In2ScAl2N5 (R3m)

In2ScAl2N5 was modelled from In2GaAl2N5 (R3m; itself made from AlN by substitution) by replacing Ga by Sc.

How was it computed?
Structure relaxed by PBE in the program Quantum ESPRESSO. Also run on that structure: r2SCAN (VASP). Relaxed separately: the machine-learned potential PET-OMat-S.

Computing times, on virtual CPUs of a shared server
Method | k-points | One run
PBE (Quantum ESPRESSO) | 8×8×8 | 3.9 min on 8 CPUs
r2SCAN (VASP) | 8×8×8 | not given
PET-OMat-S | n/a | under 1 s on 1 CPU
One run is the wall time to compute the 10-atom cell from scratch, at fixed geometry with those k-points, plus any analysis of its bands, orbitals and charges, which differs between methods.

Where are the atoms?
data_In2ScAl2N5
_symmetry_space_group_name_H-M 'R3m'
_symmetry_Int_Tables_number 160
_cell_length_a 3.362
_cell_length_b 3.362
_cell_length_c 41.512
_cell_angle_alpha 90
_cell_angle_beta 90
_cell_angle_gamma 120
loop_
_atom_site_label
_atom_site_fract_x
_atom_site_fract_y
_atom_site_fract_z
N1 0 0 0.3468
N2 0 0 0.7541
N3 0 0 0.1466
N4 0 0 0.5485
N5 0 0 0.9552
Al1 0 0 0.0005
Al2 0 0 0.7993
Sc1 0 0 0.1979
In1 0 0 0.4001
In2 0 0 0.6011

What does the calculation predict?
Property | Method and value
Band gap (eV) | PBE gives 1.08, r2SCAN gives 1.43
Formation energy (eV/atom) | PBE gives −0.730, PET-OMat-S gives −0.788
Volume per atom (Å³) | PBE gives 13.54, PET-OMat-S gives 13.56
Bulk modulus (GPa) | PET-OMat-S gives 144
Harmonic-mean electron mass (m_e) | PBE gives 0.191
Harmonic-mean hole mass (m_e) | PBE gives 0.64

In PBE the gap is direct; the valence edge is mainly N p; the conduction edge is mainly N s and In s. Local-orbital LDA in the program CP2K disagrees on the formation energy, giving −1.078 eV/atom.

What is known of its stability?
At 0 K, PET-OMat-S finds no imaginary vibration in a supercell of 40 atoms.